Relaxed structures: LaIr3Pt2

One point defect at a time was put into LaIr3Pt2: La vacancy; Ir-on-Pt antisite. The perfect cell has 36 atoms. Its lattice was held, and the atoms relaxed.

A neutral La vacancy in LaIr3Pt2 (P6/mmm), 36-atom cell, relaxed in r2SCAN:
{"group": "P6/mmm", "cell": {"a": 9.287, "c": 8.706}, "sites": [["Ir", "6i", 0, 0.5, 0.2377], ["Ir", "12o", 0.1659, 0.3319, 0.2543], ["La", "1b", 0, 0, 0.5], ["La", "2c", "1/3", "2/3", 0], ["La", "2d", "1/3", "2/3", 0.5], ["Pt", "6j", 0, 0.3127, 0], ["Pt", "6k", 0, 0.3422, 0.5]]}

A neutral La vacancy in LaIr3Pt2 (P6/mmm), 36-atom cell, relaxed in PBEsol:
{"group": "P6/mmm", "cell": {"a": 9.226, "c": 8.656}, "sites": [["Ir", "6i", 0, 0.5, 0.2372], ["Ir", "12o", 0.1662, 0.3323, 0.2547], ["La", "1b", 0, 0, 0.5], ["La", "2c", "1/3", "2/3", 0], ["La", "2d", "1/3", "2/3", 0.5], ["Pt", "6j", 0, 0.3128, 0], ["Pt", "6k", 0, 0.3427, 0.5]]}

A neutral Ir-on-Pt antisite in LaIr3Pt2 (P6/mmm), 36-atom cell, relaxed in r2SCAN:
{"group": "P-62m", "cell": {"a": 9.287, "c": 8.706}, "sites": [["Ir", "1a", 0, 0, 0], ["Ir", "6i", 0, 0.8346, 0.2473], ["Ir", "12l", 0.1668, 0.6672, 0.25], ["La", "3f", 0, 0.3343, 0], ["La", "3g", 0, 0.3332, 0.5], ["Pt", "1b", 0, 0, 0.5], ["Pt", "2c", "1/3", "2/3", 0], ["Pt", "2d", "1/3", "2/3", 0.5], ["Pt", "3f", 0, 0.6669, 0], ["Pt", "3g", 0, 0.6665, 0.5]]}

A neutral Ir-on-Pt antisite in LaIr3Pt2 (P6/mmm), 36-atom cell, relaxed in PBEsol:
{"group": "P-62m", "cell": {"a": 9.226, "c": 8.656}, "sites": [["Ir", "1a", 0, 0, 0], ["Ir", "6i", 0, 0.8344, 0.2475], ["Ir", "12l", 0.1668, 0.6673, 0.25], ["La", "3f", 0, 0.3344, 0], ["La", "3g", 0, 0.3333, 0.5], ["Pt", "1b", 0, 0, 0.5], ["Pt", "2c", "1/3", "2/3", 0], ["Pt", "2d", "1/3", "2/3", 0.5], ["Pt", "3f", 0, 0.6671, 0], ["Pt", "3g", 0, 0.6666, 0.5]]}
